Crystal record: SnBeS2 (P-6m2)

SnBeS2 was built from PbZnS2 (P-6m2; itself made from GaSe by substitution) by replacing Zn by Be, then replacing Pb by Sn.

VASP relaxed the cell in rVV10, with PBE PAW potentials (Be, S, Sn_d), a 450 eV cutoff, Gaussian smearing of 0.1 eV. That geometry also served for the hybrid HSEsol (our DFT code) and r2SCAN+rVV10+SOC (our DFT code).

Computing times, on virtual CPUs of a shared Intel Xeon (Granite Rapids) server
Method | k-points | One run
rVV10 (VASP) | 13×13×2 | not given
r2SCAN+rVV10+SOC (our DFT code) | 13×13×2 | 4.4 min on 2 CPUs
HSEsol (our DFT code) | 7×7×1 | 2.6 min on 1 CPU
One run is the wall time to compute the 8-atom cell from scratch, at fixed geometry with those k-points, plus any analysis of its bands, orbitals and charges, which differs between methods.

A machine-learned potential finds that this structure, once disturbed, distorts and gains at least 14 meV per atom. The HSEsol k-mesh misses a band edge, which was reached by a step of 0.10 eV along the rVV10 bands. The formation energy's elemental references include the S8 molecule. The geometry comes from the rVV10 functional, which tends to make lattice constants too large, by up to about 3%.

Property | Method and value
Band gap (eV) | rVV10 gives 1.22, HSEsol gives 1.88, r2SCAN+rVV10+SOC gives 1.45
Formation energy (eV/atom) | rVV10 gives −0.660
Volume per atom (Å³) | rVV10 gives 24.66
Harmonic-mean electron mass (m_e) | rVV10 gives 0.987, r2SCAN+rVV10+SOC gives 0.996

In rVV10 the valence edge is mainly S p; the conduction edge is mainly S p and Sn p.

At 0 K, rVV10 in our DFT code finds a vibration that is very soft or unstable.

The crystal is hexagonal (P-6m2). Its primitive cell in POSCAR format:
SnBeS2
1.0
3.5679 0 0
-1.784 3.0899 0
0 0 17.898
S Be Sn
4 2 2
Direct
0.6667 0.3333 0.7927
0.6667 0.3333 0.2073
0.3333 0.6667 0.6118
0.3333 0.6667 0.3882
0.6667 0.3333 0.3856
0.6667 0.3333 0.6144
0 0 0.1205
0 0 0.8795